Relaxed structures: BaZn2Al

Films of BaZn2Al with (11-20) faces were cut to different thicknesses. Each has the bulk's composition, and bare surfaces. Indices refer to the conventional cell of the ordered crystal (R-3m). The in-plane lattice was held at the bulk's, and all atoms relaxed.

The (11-20) surface of BaZn2Al (R-3m), 4.4 Å film, relaxed in r2SCAN:
8
Lattice="6.4651 0.0383 0 -3.0592 7.0121 0 0 0 15.1952" pbc="T T F"
Ba -1.53 3.506 6.266
Al 3.233 0.019 6.442
Zn 1.885 2.236 6.507
Zn 1.521 4.815 6.507
Zn 3.051 1.309 8.688
Zn 0.355 5.742 8.688
Al 1.703 3.525 8.753
Ba 0 0 8.929

The (11-20) surface of BaZn2Al (R-3m), 4.4 Å film, relaxed in PBEsol:
8
Lattice="6.3389 0.0011 0 -3.0395 6.967 0 0 0 15.1952" pbc="T T F"
Al 3.169 0.001 6.447
Ba -1.52 3.484 6.386
Zn 1.788 2.186 6.498
Zn 1.511 4.782 6.498
Zn 3.031 1.298 8.697
Al 1.65 3.484 8.748
Zn 0.268 5.67 8.697
Ba 0 0 8.81

The (11-20) surface of BaZn2Al (R-3m), 6.6 Å film, relaxed in r2SCAN:
12
Lattice="6.4651 0.0383 0 -3.0592 7.0121 0 0 0 17.3904" pbc="T T F"
Ba -1.53 3.506 6.23
Al 3.233 0.019 6.479
Zn 1.876 2.2 6.482
Zn 1.53 4.851 6.482
Ba 0 0 8.695
Zn 3.24 1.38 8.695
Al 1.703 3.525 8.695
Zn 0.166 5.671 8.695
Al 3.233 0.019 10.911
Zn 1.876 2.2 10.908
Zn 1.53 4.851 10.908
Ba -1.53 3.506 11.16

The (11-20) surface of BaZn2Al (R-3m), 6.6 Å film, relaxed in PBEsol:
12
Lattice="6.3389 0.0011 0 -3.0395 6.967 0 0 0 17.3904" pbc="T T F"
Ba -1.52 3.484 6.341
Al 3.169 0.001 6.494
Zn 1.795 2.165 6.477
Zn 1.505 4.804 6.477
Ba 0 0 8.695
Zn 3.219 1.375 8.695
Al 1.65 3.484 8.695
Zn 0.081 5.593 8.695
Al 3.169 0.001 10.896
Zn 1.795 2.165 10.913
Zn 1.505 4.804 10.913
Ba -1.52 3.484 11.049

The (11-20) surface of BaZn2Al (R-3m), 8.8 Å film, relaxed in r2SCAN:
16
Lattice="6.4651 0.0383 0 -3.0592 7.0121 0 0 0 19.5856" pbc="T T F"
Ba -1.53 3.506 6.177
Al 3.233 0.019 6.44
Zn 1.896 2.233 6.459
Zn 1.51 4.818 6.459
Ba 0 0 8.619
Zn 3.197 1.399 8.667
Al 1.703 3.525 8.732
Zn 0.209 5.652 8.667
Al 3.233 0.019 10.853
Zn 1.739 2.146 10.919
Zn 1.667 4.905 10.919
Ba -1.53 3.506 10.967
Zn 3.04 1.312 13.126
Al 1.703 3.525 13.145
Zn 0.366 5.739 13.126
Ba 0 0 13.409

The (11-20) surface of BaZn2Al (R-3m), 8.8 Å film, relaxed in PBEsol:
16
Lattice="6.3389 0.0011 0 -3.0395 6.967 0 0 0 19.5856" pbc="T T F"
Ba -1.52 3.484 6.286
Al 3.169 0.001 6.455
Zn 1.814 2.193 6.465
Zn 1.486 4.775 6.465
Ba 0 0 8.649
Zn 3.167 1.383 8.671
Al 1.65 3.484 8.738
Zn 0.132 5.585 8.671
Al 3.169 0.001 10.847
Zn 1.652 2.102 10.914
Ba -1.52 3.484 10.937
Zn 1.648 4.866 10.914
Zn 3.005 1.292 13.12
Al 1.65 3.484 13.131
Zn 0.294 5.677 13.12
Ba 0 0 13.3
